Relaxed structures: Zn2Te3O8

In Zn2Te3O8, every Zn atom was replaced by Mg or Co. Each began in the structure of Zn2Te3O8, and the atoms and the lattice relaxed within its symmetry.

Mg2Te3O8 (C2/c), relaxed in PBEsol (VASP):
{"group": "C2/c", "cell": {"a": 12.565, "b": 5.233, "c": 11.521, "beta": 98.4}, "sites": [["Mg", "8f", 0.2328, 0.1905, 0.3527], ["O", "8f", 0.0807, 0.0609, 0.3563], ["O", "8f", 0.1143, 0.137, 0.6349], ["O", "8f", 0.1979, 0.3561, 0.1934], ["O", "8f", 0.235, 0.4907, 0.9732], ["Te", "4e", 0, 0.1656, 0.75], ["Te", "8f", 0.1348, 0.1899, 0.0542]]}

Co2Te3O8 (C2/c), spin-polarized, relaxed in PBEsol (VASP):
{"group": "C2/c", "cell": {"a": 12.545, "b": 5.122, "c": 11.348, "beta": 98.63}, "sites": [["Co", "8f", 0.2317, 0.1992, 0.351], ["O", "8f", 0.0845, 0.0572, 0.3593], ["O", "8f", 0.1119, 0.1343, 0.6332], ["O", "8f", 0.1952, 0.3703, 0.1946], ["O", "8f", 0.2357, 0.4909, 0.9708], ["Te", "4e", 0, 0.175, 0.75], ["Te", "8f", 0.1314, 0.1993, 0.0499]]}
